Relaxed structures: Li2MnF6

Biaxial strain was applied to Li2MnF6 in the (0001) plane. Positive strain is tensile. The atoms and the rest of the lattice relaxed, so that the only stress is the imposed one.

Li2MnF6 (P-3m1), spin-polarized, relaxed in PBEsol (VASP):
{"group": "P-3m1", "cell": {"a": 8.496, "c": 4.379}, "sites": [["F", "6i", 0.1048, 0.2095, 0.2185], ["F", "6i", 0.1297, 0.5649, 0.2522], ["F", "6i", 0.2322, 0.4644, 0.7284], ["Li", "6g", 0, 0.3427, 0], ["Mn", "1a", 0, 0, 0], ["Mn", "2d", "1/3", "2/3", 0.4924]]}

Li2MnF6 (P-3m1), -2% biaxial strain in the (0001) plane, spin-polarized, relaxed in PBEsol (VASP):
{"group": "P-3m1", "cell": {"a": 8.326, "c": 4.437}, "sites": [["F", "6i", 0.106, 0.212, 0.2184], ["F", "6i", 0.1273, 0.5637, 0.2549], ["F", "6i", 0.2309, 0.4617, 0.7295], ["Li", "6g", 0, 0.3436, 0], ["Mn", "1a", 0, 0, 0], ["Mn", "2d", "1/3", "2/3", 0.4944]]}

Li2MnF6 (P-3m1), -1% biaxial strain in the (0001) plane, spin-polarized, relaxed in PBEsol (VASP):
{"group": "P-3m1", "cell": {"a": 8.411, "c": 4.408}, "sites": [["F", "6i", 0.1054, 0.2108, 0.2185], ["F", "6i", 0.1285, 0.5643, 0.2536], ["F", "6i", 0.2315, 0.4631, 0.729], ["Li", "6g", 0, 0.3431, 0], ["Mn", "1a", 0, 0, 0], ["Mn", "2d", "1/3", "2/3", 0.4934]]}

Li2MnF6 (P-3m1), +1% biaxial strain in the (0001) plane, spin-polarized, relaxed in PBEsol (VASP):
{"group": "P-3m1", "cell": {"a": 8.581, "c": 4.354}, "sites": [["F", "6i", 0.1042, 0.2083, 0.2185], ["F", "6i", 0.131, 0.5655, 0.2506], ["F", "6i", 0.2329, 0.4658, 0.7274], ["Li", "6g", 0, 0.3423, 0], ["Mn", "1a", 0, 0, 0], ["Mn", "2d", "1/3", "2/3", 0.4912]]}

Li2MnF6 (P-3m1), +2% biaxial strain in the (0001) plane, spin-polarized, relaxed in PBEsol (VASP):
{"group": "P-3m1", "cell": {"a": 8.666, "c": 4.33}, "sites": [["F", "6i", 0.1035, 0.2071, 0.2184], ["F", "6i", 0.1322, 0.5661, 0.2489], ["F", "6i", 0.2336, 0.4672, 0.7262], ["Li", "6g", 0, 0.342, 0], ["Mn", "1a", 0, 0, 0], ["Mn", "2d", "1/3", "2/3", 0.4898]]}

Li2MnF6 (P-3m1), +2% biaxial strain in the (0001) plane, other dimensions held, spin-polarized, relaxed in PBEsol (VASP):
{"group": "P-3m1", "cell": {"a": 8.666, "c": 4.379}, "sites": [["F", "6i", 0.1035, 0.2071, 0.2161], ["F", "6i", 0.1325, 0.5663, 0.2487], ["F", "6i", 0.2338, 0.4676, 0.724], ["Li", "6g", 0, 0.3424, 0], ["Mn", "1a", 0, 0, 0], ["Mn", "2d", "1/3", "2/3", 0.4888]]}
